Cubic Li6CaCl8 from first principles

Li6CaCl8 was derived from Li6MgCl8 (Fm-3m; itself made from Li6MgBr8 by substitution) by replacing Mg by Ca.

The geometry is from LDA (VASP, 520 eV cutoff) under symmetry constraints. Values from the machine-learned potential SevenNet-0 follow a separate relaxation.

Computing times, on virtual CPUs of a shared server
Method | k-points | One run
LDA (VASP) | 5×5×5 | 2.1 min on 1 CPU
SevenNet-0 | n/a | under 1 s on 1 CPU
One run is the wall time to compute the 15-atom cell from scratch, at fixed geometry with those k-points, plus any analysis of its bands, orbitals and charges, which differs between methods.

data_Li6CaCl8
_symmetry_space_group_name_H-M 'Fm-3m'
_symmetry_Int_Tables_number 225
_cell_length_a 10.123
_cell_length_b 10.123
_cell_length_c 10.123
_cell_angle_alpha 90
_cell_angle_beta 90
_cell_angle_gamma 90
loop_
_atom_site_label
_atom_site_fract_x
_atom_site_fract_y
_atom_site_fract_z
Li1 0 0.25 0.25
Ca1 0 0 0
Cl1 0.25 0.25 0.25
Cl2 0 0 0.258

Li has 6 Cl at 2.53 Å; Ca has 6 Cl at 2.61 Å.

Property | LDA | SevenNet-0
Band gap (eV) | 5.97 | n/a
Formation energy (eV/atom) | −2.116 | −1.970
Volume per atom (Å³) | 17.29 | 19.16
Bulk modulus (GPa) | n/a | 30
Harmonic-mean electron mass (m_e) | 1.230 | n/a
Harmonic-mean hole mass (m_e) | 1.06 | n/a
Highest TO phonon at Γ (cm⁻¹) | 393 | 339

In LDA the gap is direct; the valence edge is mainly Cl p; the conduction edge is mainly Ca d. Local-orbital LDA in the program SIESTA disagrees on the harmonic-mean electron mass, giving 2.614 m_e.

At 0 K, LDA finds no imaginary vibration at the zone centre.